Relaxed structures: W4Se5Te3

In W4Se5Te3, one W atom in 12 (site 2 of 4) was replaced by Ga, Nb or Sb. All runs used one cell of 36 atoms, in which the atoms and the lattice relaxed.

Ga substituting for W (site 2 of 4) in W4Se5Te3 (P3m1), 1 in 12, relaxed in PBE+D3(BJ) (VASP):
{"group": "P31m", "cell": {"a": 5.845, "c": 26.345}, "sites": [["Ga", "1a", 0, 0, 0.1499], ["Se", "1a", 0, 0, 0.312], ["Se", "1a", 0, 0, 0.4377], ["Se", "1a", 0, 0, 0.8024], ["Se", "2b", "1/3", "2/3", 0.3123], ["Se", "2b", "1/3", "2/3", 0.4376], ["Se", "2b", "1/3", "2/3", 0.8022], ["Se", "3c", 0, 0.6415, 0.1984], ["Se", "3c", 0, 0.6667, 0.69], ["Te", "1a", 0, 0, 0.936], ["Te", "2b", "1/3", "2/3", 0.9363], ["Te", "3c", 0, 0.6667, 0.5562], ["Te", "3c", 0, 0.6718, 0.0611], ["W", "1a", 0, 0, 0.628], ["W", "2b", "1/3", "2/3", 0.133], ["W", "2b", "1/3", "2/3", 0.628], ["W", "3c", 0, 0.666, 0.8643], ["W", "3c", 0, 0.6669, 0.375]]}

Nb substituting for W (site 2 of 4) in W4Se5Te3 (P3m1), 1 in 12, spin-polarized, relaxed in PBE+D3(BJ) (VASP):
{"group": "P31m", "cell": {"a": 5.844, "c": 26.155}, "sites": [["Nb", "1a", 0, 0, 0.1354], ["Se", "1a", 0, 0, 0.3104], ["Se", "1a", 0, 0, 0.4368], ["Se", "1a", 0, 0, 0.8038], ["Se", "2b", "1/3", "2/3", 0.3104], ["Se", "2b", "1/3", "2/3", 0.4368], ["Se", "2b", "1/3", "2/3", 0.8039], ["Se", "3c", 0, 0.66, 0.1978], ["Se", "3c", 0, 0.6667, 0.6909], ["Te", "1a", 0, 0, 0.9389], ["Te", "2b", "1/3", "2/3", 0.9387], ["Te", "3c", 0, 0.6633, 0.062], ["Te", "3c", 0, 0.6667, 0.5561], ["W", "1a", 0, 0, 0.6284], ["W", "2b", "1/3", "2/3", 0.1349], ["W", "2b", "1/3", "2/3", 0.6284], ["W", "3c", 0, 0.6668, 0.3736], ["W", "3c", 0, 0.6668, 0.8663]]}

Sb substituting for W (site 2 of 4) in W4Se5Te3 (P3m1), 1 in 12, relaxed in PBE+D3(BJ) (VASP):
{"group": "P31m", "cell": {"a": 5.889, "c": 26.274}, "sites": [["Sb", "1a", 0, 0, 0.1416], ["Se", "1a", 0, 0, 0.3122], ["Se", "1a", 0, 0, 0.4377], ["Se", "1a", 0, 0, 0.8029], ["Se", "2b", "1/3", "2/3", 0.3128], ["Se", "2b", "1/3", "2/3", 0.4377], ["Se", "2b", "1/3", "2/3", 0.8028], ["Se", "3c", 0, 0.6252, 0.2002], ["Se", "3c", 0, 0.6666, 0.69], ["Te", "1a", 0, 0, 0.9366], ["Te", "2b", "1/3", "2/3", 0.9363], ["Te", "3c", 0, 0.6493, 0.0597], ["Te", "3c", 0, 0.6667, 0.5565], ["W", "1a", 0, 0, 0.6281], ["W", "2b", "1/3", "2/3", 0.1334], ["W", "2b", "1/3", "2/3", 0.6281], ["W", "3c", 0, 0.6666, 0.8647], ["W", "3c", 0, 0.6672, 0.3751]]}
